Computed properties of PtHgPb (Imma)

This crystal was built from PtCdPb (Imma; itself made from Au2Bi by substitution) by replacing Cd by Hg.

Method
The geometry is from LDA (VASP, 450 eV cutoff) under symmetry constraints. Values from the machine-learned potential PET-OMat-S follow a separate relaxation.

Computing times, on virtual CPUs of a shared server
Method | k-points | One run
LDA (VASP) | 8×8×8 | 2.1 min on 2 CPUs
SCAN (VASP) | 8×8×8 | 7.5 min on 2 CPUs
PET-OMat-S | n/a | under 1 s on 1 CPU
One run is the wall time to compute the 6-atom cell from scratch, at fixed geometry with those k-points, plus any analysis of its bands, orbitals and charges, which differs between methods.

A machine-learned potential finds that this structure, once disturbed, distorts and gains at least 44 meV per atom. The density of states is a broadened average over interpolated bands, and can be 20% or more from the value at the Fermi level itself.

Structure
The crystal is orthorhombic, Imma (No. 74), with a = 5.585 Å, b = 6.459 Å, c = 7.088 Å. Its sites are Hg 4a (0, 0, 0); Pt 4c (1/4, 1/4, 1/4); Pb 4e (0, 1/4, 0.600).

Stability
At 0 K, PET-OMat-S finds it unstable, with imaginary vibration at the zone centre (down to 45i cm⁻¹).

Properties
Property | LDA | PET-OMat-S
Formation energy (eV/atom) | −0.068 | −0.041
Volume per atom (Å³) | 21.31 | 22.84
Bulk modulus (GPa) | n/a | 69
Density of states at E_F (states/eV per atom) | 0.42 | n/a

It has no band gap in LDA.